Relaxed structures: In3GaSe3S

The amount of Sn in strained In3GaSe3S was varied, by putting it in place of one In atom (next to 1 In and 3 S) in cells of 32 and 16 atoms. In each cell the atoms and the lattice normal to the strained plane relaxed.

In3GaSe3S (P3m1), under -2% of biaxial strain in the (0001) plane (on the ordered crystal's own axes), relaxed in PBE+D3(BJ) (VASP):
{"group": "P3m1", "cell": {"a": 3.842, "c": 16.658}, "sites": [["Ga", "1a", 0, 0, 0.8312], ["In", "1a", 0, 0, 0.674], ["In", "1c", "2/3", "1/3", 0.1701], ["In", "1c", "2/3", "1/3", 0.3374], ["S", "1a", 0, 0, 0.4099], ["Se", "1a", 0, 0, 0.0863], ["Se", "1c", "2/3", "1/3", 0.5905], ["Se", "1c", "2/3", "1/3", 0.9006]]}

In3GaSe3S (P3m1), under -2% of biaxial strain in the (0001) plane (on the ordered crystal's own axes), relaxed in r2SCAN+D3(BJ) (GPAW):
{"group": "P3m1", "cell": {"a": 3.842, "c": 16.795}, "sites": [["Ga", "1a", 0, 0, 0.8297], ["In", "1a", 0, 0, 0.6748], ["In", "1c", "2/3", "1/3", 0.1712], ["In", "1c", "2/3", "1/3", 0.3365], ["S", "1a", 0, 0, 0.4069], ["Se", "1a", 0, 0, 0.09], ["Se", "1c", "2/3", "1/3", 0.5939], ["Se", "1c", "2/3", "1/3", 0.897]]}

Sn substituting for In (next to 1 In and 3 S) in In3GaSe3S (P3m1), under -2% of biaxial strain in the (0001) plane (on the ordered crystal's own axes), 8.33% Sn, spin-polarized, relaxed in PBE+D3(BJ) (VASP):
{"group": "P3m1", "cell": {"a": 7.683, "c": 16.667}, "sites": [["Ga", "1c", "2/3", "1/3", 0.8308], ["Ga", "3d", 0.1666, 0.3333, 0.8315], ["In", "1a", 0, 0, 0.1623], ["In", "1c", "2/3", "1/3", 0.6735], ["In", "3d", 0.1669, 0.3337, 0.6743], ["In", "3d", 0.5015, 0.003, 0.171], ["In", "3d", 0.5027, 0.0053, 0.3381], ["S", "1c", "2/3", "1/3", 0.4135], ["S", "3d", 0.1654, 0.3308, 0.4112], ["Se", "1a", 0, 0, 0.5908], ["Se", "1a", 0, 0, 0.9005], ["Se", "1c", "2/3", "1/3", 0.0856], ["Se", "3d", 0.0008, 0.5004, 0.5899], ["Se", "3d", 0.1703, 0.3405, 0.0853], ["Se", "3d", 0.5003, 0.0005, 0.9006], ["Sn", "1a", 0, 0, 0.3371]]}

Sn substituting for In (next to 1 In and 3 S) in In3GaSe3S (P3m1), under -2% of biaxial strain in the (0001) plane (on the ordered crystal's own axes), 16.7% Sn, relaxed in PBE+D3(BJ) (VASP):
16
Lattice="1.9209 -3.3271 0.0006 1.9209 3.3271 -0.0006 0 -0.0057 33.0261" pbc="T T T"
Se 3.59 -0.139 1.5
In 1.669 -1.248 2.948
Sn 3.59 -0.147 5.461
S 1.669 0.963 6.879
Se 1.669 -1.266 9.669
In 3.59 -0.156 11.058
Ga 3.59 -0.156 13.679
Se 1.669 -1.265 14.834
Se 3.59 -0.142 17.914
In 1.669 -1.251 19.31
In 1.669 -1.246 22.098
S 3.59 -0.137 23.303
Se 1.669 -1.225 26.298
In 3.59 -0.115 27.691
Ga 3.59 -0.111 30.311
Se 1.669 -1.221 31.462

Sn substituting for In (next to 1 In and 3 S) in In3GaSe3S (P3m1), under -2% of biaxial strain in the (0001) plane (on the ordered crystal's own axes), 16.7% Sn, relaxed in r2SCAN+D3(BJ) (GPAW):
16
Lattice="1.9209 -3.3271 0.0004 1.9209 3.3271 -0.0004 0 -0.0039 33.4138" pbc="T T T"
Se 3.59 -0.133 1.545
In 1.669 -1.242 2.961
Sn 3.59 -0.142 5.489
S 1.669 0.967 6.884
Se 1.669 -1.275 9.884
In 3.59 -0.166 11.242
Ga 3.59 -0.165 13.845
Se 1.669 -1.274 14.974
Se 3.59 -0.141 18.203
In 1.669 -1.25 19.567
In 1.669 -1.245 22.344
S 3.59 -0.135 23.525
Se 1.669 -1.216 26.66
In 3.59 -0.107 28.021
Ga 3.59 -0.106 30.624
Se 1.669 -1.215 31.747
